Computed properties of Cs6S2ICl (P-6m2)

This crystal was built from Cs3OI (P63/mmc) by replacing 50% of the I by Cl in an ordered pattern, then replacing O by S.

We optimised the atoms and lattice with plane-wave r2SCAN in VASP, keeping the symmetry. We then ran the hybrid HSE06@PBE (GPAW) on the result. For comparison we relaxed it with PBE (ABINIT) and the machine-learned potential SevenNet-l3i5.

Computing times, on virtual CPUs of a shared server
Method | k-points | One run
r2SCAN (VASP) | 4×4×3 | not given
r2SCAN (GPAW) | 4×4×3 | 32 min on 8 CPUs
PBE (ABINIT) | 4×4×3 | not given
mBJ (VASP) | 4×4×3 | not given
HSE06@PBE (GPAW) | 2×2×2 | 2.9 min on 6 CPUs
SevenNet-l3i5 | n/a | under 1 s on 1 CPU
One run is the wall time to compute the 10-atom cell from scratch, at fixed geometry with those k-points, plus any analysis of its bands, orbitals and charges, which differs between methods.

A machine-learned potential finds that this structure, once disturbed, distorts and gains at least 60 meV per atom. Spin-orbit coupling is left out of the properties listed below, though the crystal holds I. The formation energy's elemental references include the I2 molecule and the S8 molecule.

Hexagonal, P-6m2 (No. 187), with a = 8.338 Å, c = 8.593 Å
S 2g (0, 0, 0.251)
Cl 1e (2/3, 1/3, 0)
I 1d (1/3, 2/3, 1/2)
Cs 3k (0.3396, 0.1698, 1/2), 3j (0.1694, 0.3388, 0)

Cs has 2 Cl at 4.17 to 4.90, 2 I at 4.17 to 4.91 and 2 S at 3.26 Å.

Property | r2SCAN | HSE06@PBE | PBE | SevenNet-l3i5
Band gap (eV) | 2.17 | 2.72 | 1.76 | n/a
Formation energy (eV/atom) | −1.411 | n/a | −1.233 | −1.191
Volume per atom (Å³) | 51.73 | n/a | 54.25 | 47.13
Harmonic-mean electron mass (m_e) | 0.402 | n/a | n/a | n/a

In r2SCAN the gap is nearly direct; the valence edge is mainly S p. mBJ in the program VASP disagrees on the band gap, giving 3.94 eV.

At 0 K, SevenNet-l3i5 finds it unstable against strain.